Relaxed structures: MoNiB2

One point defect at a time was put into MoNiB2: Ni vacancy; Ni-on-Mo antisite. The perfect cell has 32 atoms. Its lattice was held, and the atoms relaxed.

MoNiB2 (Pnma), relaxed in r2SCAN+rVV10:
{"group": "Pnma", "cell": {"a": 5.279, "b": 3.108, "c": 8.941}, "sites": [["B", "4c", 0.0286, 0.75, 0.6637], ["B", "4c", 0.1904, 0.75, 0.8367], ["Mo", "4c", 0.1362, 0.75, 0.161], ["Ni", "4c", 0.16, 0.75, 0.4486]]}

A neutral Ni vacancy in MoNiB2 (Pnma), 32-atom cell, relaxed in r2SCAN:
31
Lattice="-5.2857 3.109 0 5.2857 3.109 0 0 -3.109 -8.9827" pbc="T T T"
Ni -3.426 -0.82 -8.53
Ni 1.86 -0.734 -8.53
Mo -0.725 -0.788 -7.586
B -4.281 0.777 -7.558
Mo -0.725 2.343 -7.586
B -2.492 0.777 -7.547
B 1.029 0.777 -7.536
B 2.82 0.777 -7.521
Mo 1.927 -0.777 -5.963
B -1.635 0.777 -6.007
B 0.14 0.777 -6.004
B 3.662 0.777 -5.962
Mo 1.927 2.332 -5.963
B 0.159 3.886 -5.985
Ni -0.84 -0.764 -4.965
Ni -0.84 2.319 -4.965
Ni 0.836 0.777 -4.011
Ni 0.835 3.886 -4.017
Mo -1.931 3.886 -3.058
B -0.167 -0.769 -2.994
B -3.662 2.326 -2.993
B -0.167 2.323 -2.994
B 1.624 2.337 -2.993
Mo -1.924 0.777 -2.928
B -2.784 2.292 -1.452
B 2.501 2.371 -1.452
Mo 0.706 0.777 -1.394
B -1.042 2.283 -1.417
B 4.244 2.381 -1.417
Mo 0.697 3.886 -1.439
Ni -1.82 3.886 -0.493

A neutral Ni vacancy in MoNiB2 (Pnma), 32-atom cell, relaxed in PBEsol:
31
Lattice="-5.27 3.1012 0 5.27 3.1012 0 0 -3.1012 -8.936" pbc="T T T"
Ni -3.416 -0.818 -8.486
Ni 1.854 -0.732 -8.486
Mo -0.722 -0.787 -7.562
Mo -0.722 2.337 -7.562
B -4.267 0.775 -7.522
B -2.485 0.775 -7.507
B 1.024 0.775 -7.497
B 2.812 0.775 -7.486
B -1.629 0.775 -5.977
B 0.141 0.775 -5.974
B 0.16 3.876 -5.958
Mo 1.924 -0.774 -5.923
B 3.652 0.775 -5.935
Mo 1.924 2.325 -5.923
Ni -0.84 -0.763 -4.939
Ni -0.84 2.313 -4.939
Ni 0.833 0.775 -3.991
Ni 0.834 3.876 -3.997
Mo -1.926 3.876 -3.051
B -0.168 -0.768 -2.973
B -3.651 2.321 -2.979
B -0.168 2.318 -2.973
B 1.619 2.331 -2.979
Mo -1.918 0.775 -2.923
Mo 0.707 0.775 -1.377
B -2.777 2.282 -1.447
B -1.038 2.266 -1.396
B 2.493 2.37 -1.447
B 4.232 2.386 -1.396
Mo 0.69 3.876 -1.421
Ni -1.815 3.876 -0.492

A neutral Ni vacancy in MoNiB2 (Pnma), 32-atom cell, relaxed in r2SCAN+rVV10:
31
Lattice="-5.2794 3.1077 0 5.2794 3.1077 0 0 -3.1077 -8.9413" pbc="T T T"
Ni -3.418 -0.82 -8.489
Ni 1.862 -0.734 -8.489
Mo -0.722 -0.789 -7.565
Mo -0.722 2.343 -7.565
B -4.275 0.777 -7.53
B -2.488 0.777 -7.511
B 1.028 0.777 -7.507
B 2.819 0.777 -7.49
B -1.633 0.777 -5.974
B 0.141 0.777 -5.979
B 0.16 3.885 -5.96
Mo 1.927 -0.776 -5.926
B 3.657 0.777 -5.931
Mo 1.927 2.33 -5.926
Ni -0.836 -0.764 -4.944
Ni -0.836 2.318 -4.944
Ni 0.831 0.777 -3.991
Ni 0.83 3.885 -3.998
Mo -1.93 3.885 -3.054
B -0.169 -0.769 -2.977
B -3.658 2.325 -2.985
B -0.169 2.323 -2.977
B 1.622 2.336 -2.985
Mo -1.923 0.777 -2.924
Mo 0.703 0.777 -1.376
B -2.782 2.289 -1.448
B -1.042 2.275 -1.399
B 2.497 2.372 -1.448
B 4.237 2.387 -1.399
Mo 0.693 3.885 -1.422
Ni -1.822 3.885 -0.494

A neutral Ni-on-Mo antisite in MoNiB2 (Pnma), 32-atom cell, relaxed in r2SCAN:
32
Lattice="-5.2857 3.109 0 5.2857 3.109 0 0 -3.109 -8.9827" pbc="T T T"
Ni -3.495 -0.781 -8.533
Ni 1.791 -0.773 -8.533
Mo -0.732 -0.784 -7.531
B -4.295 0.777 -7.51
B -2.512 0.777 -7.546
B 1.006 0.777 -7.503
B 2.793 0.777 -7.496
Mo -0.732 2.339 -7.531
Mo 1.908 -0.781 -5.954
B -1.642 0.777 -6.035
B 0.138 0.777 -5.963
Mo 1.908 2.336 -5.954
B 3.631 0.777 -5.89
B 0.131 3.886 -5.944
Ni -0.866 -0.716 -4.928
Ni -0.866 2.271 -4.928
Ni 0.888 0.777 -4.028
Ni 0.801 3.886 -4.03
B -0.143 -0.76 -3.025
B -3.624 2.303 -3.026
B -0.143 2.314 -3.025
B 1.662 2.361 -3.026
Mo -1.927 3.886 -3.043
Ni -1.807 0.777 -2.917
B -2.782 2.318 -1.506
B -0.997 2.332 -1.482
B 2.503 2.346 -1.506
B 4.288 2.332 -1.482
Mo 0.723 3.886 -1.452
Mo 0.713 0.777 -1.447
Ni -1.789 3.886 -0.467
Ni 3.467 3.886 -0.482

A neutral Ni-on-Mo antisite in MoNiB2 (Pnma), 32-atom cell, relaxed in PBEsol:
32
Lattice="-5.27 3.1012 0 5.27 3.1012 0 0 -3.1012 -8.936" pbc="T T T"
Ni -3.484 -0.779 -8.489
Ni 1.786 -0.771 -8.489
Mo -0.729 -0.783 -7.5
B -4.283 0.775 -7.471
B -2.505 0.775 -7.505
B 1.003 0.775 -7.465
B 2.785 0.775 -7.455
Mo -0.729 2.334 -7.5
B -1.637 0.775 -6.005
Mo 1.903 -0.779 -5.915
B 0.138 0.775 -5.933
B 3.619 0.775 -5.857
Mo 1.903 2.33 -5.915
B 0.129 3.876 -5.915
Ni -0.869 -0.712 -4.899
Ni -0.869 2.263 -4.899
Ni 0.891 0.775 -4.007
Ni 0.799 3.876 -4.009
B -0.139 -0.755 -3.006
B -3.607 2.297 -3.018
B -0.139 2.305 -3.006
B 1.663 2.355 -3.018
Mo -1.91 3.876 -3.034
Ni -1.855 0.775 -2.919
B -2.772 2.315 -1.496
B -0.99 2.325 -1.472
B 2.498 2.336 -1.496
B 4.28 2.327 -1.472
Mo 0.715 0.775 -1.435
Mo 0.722 3.876 -1.438
Ni -1.778 3.876 -0.463
Ni 3.461 3.876 -0.48

A neutral Ni-on-Mo antisite in MoNiB2 (Pnma), 32-atom cell, relaxed in r2SCAN+rVV10:
32
Lattice="-5.2794 3.1077 0 5.2794 3.1077 0 0 -3.1077 -8.9413" pbc="T T T"
Ni -3.487 -0.782 -8.493
Ni 1.792 -0.772 -8.493
Mo -0.731 -0.784 -7.505
B -4.291 0.777 -7.481
B -2.51 0.777 -7.51
B 1.005 0.777 -7.473
B 2.79 0.777 -7.459
Mo -0.731 2.338 -7.505
B -1.642 0.777 -6.003
Mo 1.906 -0.781 -5.917
B 0.138 0.777 -5.936
B 3.626 0.777 -5.855
Mo 1.906 2.335 -5.917
B 0.13 3.885 -5.919
Ni -0.864 -0.715 -4.905
Ni -0.864 2.269 -4.905
Ni 0.884 0.777 -4.007
Ni 0.797 3.885 -4.012
B -0.143 -0.758 -3.008
B -3.615 2.3 -3.022
B -0.143 2.312 -3.008
B 1.664 2.362 -3.022
Mo -1.923 3.885 -3.038
Ni -1.812 0.777 -2.914
B -2.778 2.316 -1.502
B -0.994 2.33 -1.467
B 2.501 2.346 -1.502
B 4.286 2.331 -1.467
Mo 0.714 0.777 -1.431
Mo 0.72 3.885 -1.439
Ni -1.79 3.885 -0.466
Ni 3.461 3.885 -0.48
